Ca2CuNiGe2 (P-4m2)

This crystal was built from Ca2RuNiGe2 (P-4m2) by replacing Ru by Cu.

Our DFT code relaxed the cell in r2SCAN, with our DFT code's soft PAW datasets, plane waves to 500 eV, Gaussian smearing of 0.1 eV. A copy was also relaxed with the hybrid HSE06 (our DFT code).

Computing times, on virtual CPUs of a shared AMD EPYC server
Method | k-points | One run
r2SCAN (our DFT code) | 9×9×6 | 71 s on 1 CPU
r2SCAN+rVV10 (our DFT code) | 9×9×6 | 51 s on 1 CPU
MS-B86bl (VASP) | 9×9×6 | not given
HSE06 (our DFT code) | 7×7×5 | 67 s on 4 CPUs
HISS (our DFT code) | 7×7×5 | 55 s on 4 CPUs
One run is the wall time to compute the 6-atom cell from scratch, at fixed geometry with those k-points, plus any analysis of its bands, orbitals and charges, which differs between methods.

The properties listed below are for a state with no moment on Ni. The plasma energy is the unscreened one, from the bands' slopes on the Fermi surface, which was sampled on a fine grid of its own, and not on the k-mesh. It is not the plasmon's energy, which is shifted by transitions between bands. Among metals that have been measured, Drude fits to optical data mostly come within 10% of such values for simple and noble metals. They are up to about 40% lower for transition metals and their compounds, and lower still for strongly correlated ones. The mean over directions is a root mean square, and can be far from the value in any one direction: here the values in the basal plane and along c differ by a factor of up to 2.3. The resistivity is only the part that phonons cause in a perfect, ordered crystal, by the Boltzmann equation with harmonic phonons and no thermal expansion. In tests, half of 74 compounds measured 1.1 to 2 times r2SCAN's value, or 1.2 to 2.1 times PBEsol's, in part from their defects. A quarter measured more, carbides often several times as much, and a few about a third less than was computed. The mean over directions is the inverse of the mean conductivity, and is near a polycrystal's value. HSE06 tends to make a metal's bands too wide and its moments too large, so a GGA is often nearer to measurement.

Tetragonal, P-4m2 (No. 115), with a = 4.206 Å, c = 6.593 Å
Ca 2g (0, 1/2, 0.321)
Ni 1a (0, 0, 0)
Ge 2g (1/2, 0, 0.191)
Cu 1b (1/2, 1/2, 0)

Formation energy (eV/atom): r2SCAN gives −0.515, HSE06 gives −0.475
Volume per atom (Å³): r2SCAN gives 19.44, HSE06 gives 19.78
Resistivity from phonons at 300 K (mean over directions), in μΩ cm: r2SCAN gives 29.5
Drude plasma energy (mean over directions), in eV: r2SCAN gives 4.13

It has no band gap in r2SCAN, and the states at the Fermi level are mainly Ge p and Ni d. It has none in HSE06 or HISS either.

At 0 K, r2SCAN finds no imaginary vibration in a supercell of 108 atoms.